Relaxed structures: TaCo2

In TaCo2, one Ta atom in 8 was replaced by V or W. All runs used one cell of 24 atoms, in which the atoms and the lattice relaxed.

V substituting for Ta in TaCo2 (Fd-3m), 1 in 8, spin-polarized, relaxed in PBEsol:
{"group": "P-43m", "cell": {"a": 6.618}, "sites": [["Co", "4e", 0.1244, 0.1244, 0.1244], ["Co", "12i", 0.1264, 0.3751, 0.3751], ["Ta", "3d", 0, 0, 0.5], ["Ta", "4e", 0.2577, 0.2577, 0.7423], ["V", "1b", 0.5, 0.5, 0.5]]}

V substituting for Ta in TaCo2 (Fd-3m), 1 in 8, spin-polarized, relaxed in r2SCAN (doubtful):
{"group": "P-43m", "cell": {"a": 6.729}, "sites": [["Co", "4e", 0.1251, 0.1251, 0.1251], ["Co", "12i", 0.1257, 0.3751, 0.3751], ["Ta", "3d", 0, 0, 0.5], ["Ta", "4e", 0.2565, 0.2565, 0.7435], ["V", "1b", 0.5, 0.5, 0.5]]}

W substituting for Ta in TaCo2 (Fd-3m), 1 in 8, spin-polarized, relaxed in PBEsol:
{"group": "P-43m", "cell": {"a": 6.631}, "sites": [["Co", "4e", 0.1244, 0.1244, 0.1244], ["Co", "12i", 0.1258, 0.3751, 0.3751], ["Ta", "3d", 0, 0, 0.5], ["Ta", "4e", 0.2545, 0.2545, 0.7455], ["W", "1b", 0.5, 0.5, 0.5]]}

W substituting for Ta in TaCo2 (Fd-3m), 1 in 8, spin-polarized, relaxed in r2SCAN (doubtful):
{"group": "P-43m", "cell": {"a": 6.743}, "sites": [["Co", "4e", 0.1253, 0.1253, 0.1253], ["Co", "12i", 0.1254, 0.3753, 0.3753], ["Ta", "3d", 0, 0, 0.5], ["Ta", "4e", 0.2548, 0.2548, 0.7452], ["W", "1b", 0.5, 0.5, 0.5]]}
